Relaxed structures: Ga2NP

In Ga2NP, one Ga atom in 16 (next to 4 N) was replaced by Al, Si or In. All runs used one cell of 32 atoms, in which the atoms and the lattice relaxed.

Ga2NP (R3m), relaxed in r2SCAN (VASP):
{"group": "R3m", "cell": {"a": 3.527, "c": 34.78}, "sites": [["Ga", "3a", 0, 0, 0.0116], ["Ga", "3a", 0, 0, 0.2506], ["Ga", "3a", 0, 0, 0.4892], ["Ga", "3a", 0, 0, 0.7505], ["N", "3a", 0, 0, 0.0679], ["N", "3a", 0, 0, 0.8064], ["P", "3a", 0, 0, 0.3173], ["P", "3a", 0, 0, 0.5566]]}

Ga2NP (R3m), relaxed in PBEsol (VASP):
{"group": "R3m", "cell": {"a": 3.512, "c": 34.823}, "sites": [["Ga", "3a", 0, 0, 0.0121], ["Ga", "3a", 0, 0, 0.2507], ["Ga", "3a", 0, 0, 0.4889], ["Ga", "3a", 0, 0, 0.7505], ["N", "3a", 0, 0, 0.068], ["N", "3a", 0, 0, 0.8063], ["P", "3a", 0, 0, 0.3172], ["P", "3a", 0, 0, 0.5563]]}

Ga2NP (R3m), relaxed in BEEF-vdW (VASP):
{"group": "R3m", "cell": {"a": 3.579, "c": 35.256}, "sites": [["Ga", "3a", 0, 0, 0.2495], ["Ga", "3a", 0, 0, 0.5105], ["Ga", "3a", 0, 0, 0.7494], ["Ga", "3a", 0, 0, 0.9885], ["N", "3a", 0, 0, 0.1936], ["N", "3a", 0, 0, 0.9324], ["P", "3a", 0, 0, 0.4432], ["P", "3a", 0, 0, 0.6828]]}

Al substituting for Ga (next to 4 N) in Ga2NP (R3m), 1 in 16, relaxed in r2SCAN (VASP):
{"group": "R3m", "cell": {"a": 7.039, "c": 34.735}, "sites": [["Al", "3a", 0, 0, 0.2493], ["Ga", "3a", 0, 0, 0.5109], ["Ga", "3a", 0, 0, 0.749], ["Ga", "3a", 0, 0, 0.9887], ["Ga", "9b", 0.0001, 0.5, 0.7496], ["Ga", "9b", 0.0018, 0.5009, 0.9879], ["Ga", "9b", 0.1672, 0.3344, 0.5829], ["Ga", "9b", 0.1673, 0.3346, 0.8444], ["N", "3a", 0, 0, 0.195], ["N", "3a", 0, 0, 0.9323], ["N", "9b", 0.0002, 0.5001, 0.1937], ["N", "9b", 0.0098, 0.5049, 0.9315], ["P", "3a", 0, 0, 0.4436], ["P", "3a", 0, 0, 0.6819], ["P", "9b", 0.0004, 0.5002, 0.4436], ["P", "9b", 0.1669, 0.3337, 0.0162]]}

Al substituting for Ga (next to 4 N) in Ga2NP (R3m), 1 in 16, relaxed in PBEsol (VASP):
{"group": "R3m", "cell": {"a": 7.012, "c": 34.779}, "sites": [["Al", "3a", 0, 0, 0.2493], ["Ga", "3a", 0, 0, 0.5112], ["Ga", "3a", 0, 0, 0.7489], ["Ga", "3a", 0, 0, 0.988], ["Ga", "9b", 0.0002, 0.5001, 0.7494], ["Ga", "9b", 0.0018, 0.5009, 0.9875], ["Ga", "9b", 0.167, 0.3341, 0.5829], ["Ga", "9b", 0.1672, 0.3343, 0.8447], ["N", "3a", 0, 0, 0.1949], ["N", "3a", 0, 0, 0.9321], ["N", "9b", 0.0003, 0.5001, 0.1937], ["N", "9b", 0.0088, 0.5044, 0.9314], ["P", "3a", 0, 0, 0.4438], ["P", "3a", 0, 0, 0.6821], ["P", "9b", 0.0006, 0.5003, 0.4439], ["P", "9b", 0.1667, 0.3334, 0.0163]]}

Al substituting for Ga (next to 4 N) in Ga2NP (R3m), 1 in 16, relaxed in BEEF-vdW (VASP):
{"group": "R3m", "cell": {"a": 7.141, "c": 35.199}, "sites": [["Al", "3a", 0, 0, 0.7507], ["Ga", "3a", 0, 0, 0.0113], ["Ga", "3a", 0, 0, 0.2511], ["Ga", "3a", 0, 0, 0.4894], ["Ga", "9b", 0.0014, 0.5007, 0.4892], ["Ga", "9b", 0.0014, 0.5007, 0.7505], ["Ga", "9b", 0.1668, 0.3335, 0.5837], ["Ga", "9b", 0.1678, 0.3356, 0.3452], ["N", "3a", 0, 0, 0.0675], ["N", "3a", 0, 0, 0.8049], ["N", "9b", 0.1668, 0.3337, 0.1397], ["N", "9b", 0.1727, 0.3453, 0.4015], ["P", "3a", 0, 0, 0.3182], ["P", "3a", 0, 0, 0.5566], ["P", "9b", 0.0001, 0.5, 0.317], ["P", "9b", 0.167, 0.334, 0.89]]}

Si substituting for Ga (next to 4 N) in Ga2NP (R3m), 1 in 16, relaxed in r2SCAN (VASP):
{"group": "R3m", "cell": {"a": 7.09, "c": 34.519}, "sites": [["Ga", "3a", 0, 0, 0.0099], ["Ga", "3a", 0, 0, 0.253], ["Ga", "3a", 0, 0, 0.488], ["Ga", "9b", 0.0008, 0.5004, 0.2495], ["Ga", "9b", 0.0126, 0.5063, 0.7504], ["Ga", "9b", 0.1689, 0.3378, 0.8221], ["Ga", "9b", 0.1722, 0.3445, 0.3459], ["N", "3a", 0, 0, 0.0668], ["N", "3a", 0, 0, 0.803], ["N", "9b", 0.0016, 0.5008, 0.8062], ["N", "9b", 0.1877, 0.3754, 0.4027], ["P", "3a", 0, 0, 0.3223], ["P", "3a", 0, 0, 0.5556], ["P", "9b", 0.0005, 0.5002, 0.3164], ["P", "9b", 0.1681, 0.3361, 0.8901], ["Si", "3a", 0, 0, 0.7515]]}

Si substituting for Ga (next to 4 N) in Ga2NP (R3m), 1 in 16, relaxed in PBEsol (VASP):
{"group": "R3m", "cell": {"a": 7.064, "c": 34.49}, "sites": [["Ga", "3a", 0, 0, 0.5122], ["Ga", "3a", 0, 0, 0.7466], ["Ga", "3a", 0, 0, 0.9899], ["Ga", "9b", 0.0044, 0.5022, 0.5113], ["Ga", "9b", 0.0115, 0.5058, 0.9871], ["Ga", "9b", 0.1671, 0.3341, 0.0839], ["Ga", "9b", 0.1727, 0.3455, 0.583], ["N", "3a", 0, 0, 0.1967], ["N", "3a", 0, 0, 0.9333], ["N", "9b", 0.0405, 0.5202, 0.9305], ["N", "9b", 0.1674, 0.3348, 0.5272], ["P", "3a", 0, 0, 0.4447], ["P", "3a", 0, 0, 0.6775], ["P", "9b", 0.0037, 0.5018, 0.4434], ["P", "9b", 0.1669, 0.3339, 0.0171], ["Si", "3a", 0, 0, 0.2485]]}

Si substituting for Ga (next to 4 N) in Ga2NP (R3m), 1 in 16, relaxed in BEEF-vdW (VASP):
{"group": "R3m", "cell": {"a": 7.199, "c": 34.946}, "sites": [["Ga", "3a", 0, 0, 0.5117], ["Ga", "3a", 0, 0, 0.7468], ["Ga", "3a", 0, 0, 0.9907], ["Ga", "9b", 0.0039, 0.5019, 0.5109], ["Ga", "9b", 0.0119, 0.506, 0.9876], ["Ga", "9b", 0.1671, 0.3342, 0.0839], ["Ga", "9b", 0.1742, 0.3483, 0.5828], ["N", "3a", 0, 0, 0.1973], ["N", "3a", 0, 0, 0.9337], ["N", "9b", 0.0455, 0.5227, 0.9309], ["N", "9b", 0.1676, 0.3351, 0.5271], ["P", "3a", 0, 0, 0.4442], ["P", "3a", 0, 0, 0.6774], ["P", "9b", 0.0031, 0.5015, 0.4429], ["P", "9b", 0.167, 0.334, 0.017], ["Si", "3a", 0, 0, 0.2488]]}

In substituting for Ga (next to 4 N) in Ga2NP (R3m), 1 in 16, relaxed in r2SCAN (VASP):
{"group": "R3m", "cell": {"a": 7.098, "c": 34.926}, "sites": [["Ga", "3a", 0, 0, 0.0123], ["Ga", "3a", 0, 0, 0.2493], ["Ga", "3a", 0, 0, 0.4896], ["Ga", "9b", 0, 0.5, 0.4901], ["Ga", "9b", 0.0004, 0.5002, 0.251], ["Ga", "9b", 0.0067, 0.5033, 0.0106], ["Ga", "9b", 0.169, 0.338, 0.0838], ["In", "3a", 0, 0, 0.7484], ["N", "3a", 0, 0, 0.0683], ["N", "3a", 0, 0, 0.8098], ["N", "9b", 0.0211, 0.5106, 0.0665], ["N", "9b", 0.167, 0.334, 0.1399], ["P", "3a", 0, 0, 0.315], ["P", "3a", 0, 0, 0.5571], ["P", "9b", 0.0012, 0.5006, 0.5571], ["P", "9b", 0.1668, 0.3337, 0.6512]]}

In substituting for Ga (next to 4 N) in Ga2NP (R3m), 1 in 16, relaxed in PBEsol (VASP):
{"group": "R3m", "cell": {"a": 7.068, "c": 34.961}, "sites": [["Ga", "3a", 0, 0, 0.5108], ["Ga", "3a", 0, 0, 0.7507], ["Ga", "3a", 0, 0, 0.9873], ["Ga", "9b", 0, 0.5, 0.5103], ["Ga", "9b", 0.0041, 0.502, 0.2494], ["Ga", "9b", 0.1669, 0.3338, 0.0822], ["Ga", "9b", 0.1702, 0.3403, 0.3223], ["In", "3a", 0, 0, 0.2515], ["N", "3a", 0, 0, 0.1902], ["N", "3a", 0, 0, 0.9316], ["N", "9b", 0.0005, 0.5002, 0.1935], ["N", "9b", 0.1773, 0.3547, 0.2667], ["P", "3a", 0, 0, 0.4432], ["P", "3a", 0, 0, 0.6852], ["P", "9b", 0.0002, 0.5001, 0.6823], ["P", "9b", 0.1675, 0.335, 0.7765]]}

In substituting for Ga (next to 4 N) in Ga2NP (R3m), 1 in 16, relaxed in BEEF-vdW (VASP):
{"group": "R3m", "cell": {"a": 7.205, "c": 35.399}, "sites": [["Ga", "3a", 0, 0, 0.012], ["Ga", "3a", 0, 0, 0.2493], ["Ga", "3a", 0, 0, 0.4898], ["Ga", "9b", 0.0001, 0.5001, 0.4903], ["Ga", "9b", 0.0004, 0.5002, 0.251], ["Ga", "9b", 0.0065, 0.5032, 0.0104], ["Ga", "9b", 0.1691, 0.3383, 0.0839], ["In", "3a", 0, 0, 0.7486], ["N", "3a", 0, 0, 0.0679], ["N", "3a", 0, 0, 0.8099], ["N", "9b", 0.0207, 0.5103, 0.0662], ["N", "9b", 0.167, 0.3341, 0.1399], ["P", "3a", 0, 0, 0.315], ["P", "3a", 0, 0, 0.5573], ["P", "9b", 0.0012, 0.5006, 0.5573], ["P", "9b", 0.1668, 0.3337, 0.6511]]}
